Relaxed structures: AgAlSe2

In AgAlSe2, every Al atom was replaced by Ga or In. Each began in the structure of AgAlSe2, and the atoms and the lattice relaxed within its symmetry.

AgInSe2 (P-4m2), relaxed in HSE06 (VASP):
{"group": "P-4m2", "cell": {"a": 4.216, "c": 6.339}, "sites": [["Ag", "1a", 0, 0, 0], ["In", "1c", 0.5, 0.5, 0.5], ["Se", "2g", 0, 0.5, 0.2566]]}

AgGaSe2 (P-4m2), held on the lattice of AgAlSe2, relaxed in HSE06 (VASP):
{"group": "P-4m2", "cell": {"a": 3.946, "c": 6.353}, "sites": [["Ag", "1a", 0, 0, 0], ["Ga", "1c", 0.5, 0.5, 0.5], ["Se", "2g", 0, 0.5, 0.2764]]}

AgGaSe2 (P-4m2), held on the lattice of AgAlSe2, relaxed in PBEsol (VASP):
{"group": "P-4m2", "cell": {"a": 3.948, "c": 6.179}, "sites": [["Ag", "1a", 0, 0, 0], ["Ga", "1c", 0.5, 0.5, 0.5], ["Se", "2g", 0, 0.5, 0.2691]]}

AgGaSe2 (P-4m2), held on the lattice of AgAlSe2, relaxed in r2SCAN (VASP):
{"group": "P-4m2", "cell": {"a": 3.938, "c": 6.329}, "sites": [["Ag", "1a", 0, 0, 0], ["Ga", "1c", 0.5, 0.5, 0.5], ["Se", "2g", 0, 0.5, 0.2748]]}
